Relaxed structures: ZrTa3Ga2

Films of ZrTa3Ga2 with (110) faces were cut to different thicknesses. Each has the bulk's composition, and bare surfaces. Indices refer to the conventional cell of the ordered crystal (Fmm2). On the tetragonal axes of the simpler crystal in which Zr and Ta aren't told apart, (110) is of the type {112}. The in-plane lattice was held at the bulk's, and all atoms relaxed.

ZrTa3Ga2 (Fmm2), relaxed in PBEsol:
{"group": "Fmm2", "cell": {"a": 5.144, "b": 9.009, "c": 8.885}, "sites": [["Ga", "8b", 0.25, 0.25, 0.4023], ["Ta", "4a", 0, 0, 0.3142], ["Ta", "8c", 0, 0.1543, 0.6538], ["Zr", "4a", 0, 0, 0.0015]]}

The (110) surface of ZrTa3Ga2 (Fmm2), 4.5 Å film, relaxed in r2SCAN:
12
Lattice="8.9526 0 0 0 5.2199 0 0 0 16.6117" pbc="T T F"
Ga 3.431 4.166 6.798
Zr 4.523 1.493 7.017
Ta 1.385 2.457 7.069
Ga 8.107 3.877 7.101
Ta 7.493 1.253 7.537
Ta 5.751 3.962 8.322
Ta 1.275 5.107 8.29
Ta 3.017 2.597 9.075
Ta 5.861 1.393 9.543
Ga 3.63 5.193 9.511
Zr 0.046 2.357 9.595
Ga 7.908 4.904 9.814

The (110) surface of ZrTa3Ga2 (Fmm2), 4.5 Å film, relaxed in PBEsol:
12
Lattice="8.8854 0 0 0 5.1871 0 0 0 16.6117" pbc="T T F"
Ga 3.407 4.159 6.795
Zr 4.504 1.497 7.039
Ta 1.379 2.422 7.074
Ga 8.028 3.822 7.085
Ta 7.445 1.218 7.541
Ta 5.695 3.943 8.337
Ta 1.252 5.07 8.274
Ta 3.003 2.608 9.071
Ga 3.586 0.004 9.527
Ta 5.822 1.403 9.538
Zr 0.061 2.329 9.573
Ga 7.85 4.854 9.817

The (110) surface of ZrTa3Ga2 (Fmm2), 6.7 Å film, relaxed in r2SCAN:
18
Lattice="8.9526 0 0 0 5.2199 0 0 0 18.8452" pbc="T T F"
Ga 7.995 4.095 6.915
Ta 1.368 2.603 6.991
Ga 3.634 3.937 7.011
Zr 4.562 1.324 7.2
Ta 7.304 1.469 7.438
Ta 1.373 5.197 7.943
Ta 5.843 3.747 8.678
Ta 2.869 2.567 9.423
Zr 8.859 2.567 9.423
Ga 3.653 5.177 9.423
Ga 8.056 5.177 9.423
Ta 5.843 1.387 10.167
Ta 1.373 5.156 10.903
Ta 7.304 3.664 11.407
Zr 4.562 3.81 11.646
Ga 3.634 1.197 11.834
Ga 7.995 1.039 11.93
Ta 1.368 2.531 11.855

The (110) surface of ZrTa3Ga2 (Fmm2), 6.7 Å film, relaxed in PBEsol:
18
Lattice="8.8854 0 0 0 5.1871 0 0 0 18.8452" pbc="T T F"
Ga 7.925 4.073 6.911
Ta 1.348 2.566 7.019
Ga 3.613 3.912 7.006
Zr 4.531 1.316 7.221
Ta 7.25 1.466 7.447
Ta 1.365 5.156 7.946
Ta 5.797 3.723 8.683
Ta 2.861 2.551 9.423
Zr 8.794 2.551 9.423
Ga 3.625 5.144 9.423
Ga 7.995 5.144 9.423
Ta 5.797 1.378 10.162
Ta 1.365 5.133 10.899
Ta 7.25 3.635 11.398
Zr 4.531 3.785 11.624
Ga 3.613 1.189 11.839
Ta 1.348 2.535 11.826
Ga 7.925 1.029 11.935

The (110) surface of ZrTa3Ga2 (Fmm2), 8.9 Å film, relaxed in r2SCAN:
24
Lattice="8.9526 0 0 0 5.2199 0 0 0 21.0787" pbc="T T F"
Ta 1.362 2.572 6.928
Ga 3.606 3.99 6.905
Ga 8.001 4.009 6.949
Zr 4.57 1.373 7.133
Ta 7.347 1.393 7.482
Ta 1.325 5.183 7.942
Ta 5.832 3.785 8.556
Ta 2.844 2.58 9.239
Ga 3.628 5.19 9.333
Zr 8.938 2.543 9.455
Ga 8.052 5.1 9.531
Ta 5.875 1.39 10.064
Ta 1.398 5.027 11.014
Ga 3.575 1.317 11.548
Zr 4.462 3.874 11.624
Ga 8.104 1.226 11.746
Ta 7.32 3.837 11.84
Ta 1.356 2.632 12.522
Ta 5.801 1.234 13.136
Ta 2.871 5.024 13.596
Zr 0.093 5.044 13.945
Ga 3.524 2.408 14.129
Ga 8.083 2.427 14.173
Ta 5.839 3.845 14.151

The (110) surface of ZrTa3Ga2 (Fmm2), 8.9 Å film, relaxed in PBEsol:
24
Lattice="8.8854 0 0 0 5.1871 0 0 0 21.0787" pbc="T T F"
Ga 3.589 3.963 6.913
Ta 1.347 2.539 6.957
Ga 7.929 3.995 6.952
Zr 4.542 1.363 7.164
Ta 7.291 1.397 7.493
Ta 1.318 5.135 7.952
Ta 5.785 3.755 8.576
Ta 2.824 2.577 9.255
Ga 3.606 5.166 9.342
Zr 8.866 2.525 9.459
Ga 7.989 5.065 9.528
Ta 5.833 1.387 10.08
Ta 1.39 4.989 10.999
Ga 3.546 1.312 11.551
Zr 4.424 3.851 11.619
Ga 8.048 1.21 11.737
Ta 7.266 3.8 11.824
Ta 1.342 2.622 12.502
Ta 5.76 1.242 13.127
Ta 2.849 4.98 13.585
Zr 0.1 5.013 13.915
Ga 3.486 2.381 14.127
Ta 5.79 3.837 14.122
Ga 8.031 2.413 14.166
